Crystal record: Sn4HgSeTe4 (I4mm)

This crystal was derived from Pb4HgSeTe4 (I4mm; itself made from Pb5SeTe4 by substitution) by replacing Pb by Sn.

The geometry is from r2SCAN (our DFT code, 500 eV cutoff) under symmetry constraints. Values from PBEsol (our DFT code) and the machine-learned potential PET-OMAD-S follow a separate relaxation.

Computing times, on virtual CPUs of a shared AMD EPYC server
Method | k-points | One run
r2SCAN (our DFT code) | 7×7×7 | 3.7 min on 1 CPU
PBEsol (our DFT code) | 7×7×7 | 2.3 min on 1 CPU
TM (VASP) | 7×7×7 | not given
r2SCAN+rVV10 (our DFT code) | 7×7×7 | 1.7 min on 1 CPU
HSEsol (our DFT code) | 7×7×7 | 3.1 min on 16 CPUs
HSE06 (our DFT code) | 7×7×7 | 1.7 min on 16 CPUs
PET-OMAD-S | n/a | under 1 s on 1 CPU
One run is the wall time to compute the 10-atom cell from scratch, at fixed geometry with those k-points, plus any analysis of its bands, orbitals and charges, which differs between methods.

A machine-learned potential finds that this structure, once disturbed, distorts and gains at least 7 meV per atom. The density of states is a broadened average over interpolated bands, and can be 20% or more from the value at the Fermi level itself.

The crystal is tetragonal (I4mm). Its primitive cell in JSON:
{"lattice_angstrom": [[0.0, -4.3776, 0.0], [-4.3776, 0.0, 0.0], [2.1888, -2.1888, -15.9896]], "species": ["Se", "Te", "Te", "Te", "Te", "Hg", "Sn", "Sn", "Sn", "Sn"], "fractional": [[0.5051, 0.4949, 0.9897], [0.901, 0.099, 0.198], [0.2984, 0.7016, 0.4032], [0.7012, 0.2988, 0.5976], [0.0997, 0.9003, 0.8006], [0.4012, 0.5988, 0.1975], [0.202, 0.798, 0.5959], [0.8001, 0.1999, 0.3998], [0.5922, 0.4078, 0.8156], [0.999, 0.001, 0.002]]}

Property | r2SCAN | PBEsol | PET-OMAD-S
Formation energy (eV/atom) | −0.247 | −0.266 | −0.271
Volume per atom (Å³) | 30.64 | 29.38 | 29.36
Density of states at E_F (states/eV per atom) | 0.26 | 0.29 | n/a

It has no band gap in r2SCAN. It has none in HSEsol or HSE06 either.

At 0 K, PET-OMAD-S finds it unstable, with imaginary vibration at the zone centre (down to 49i cm⁻¹).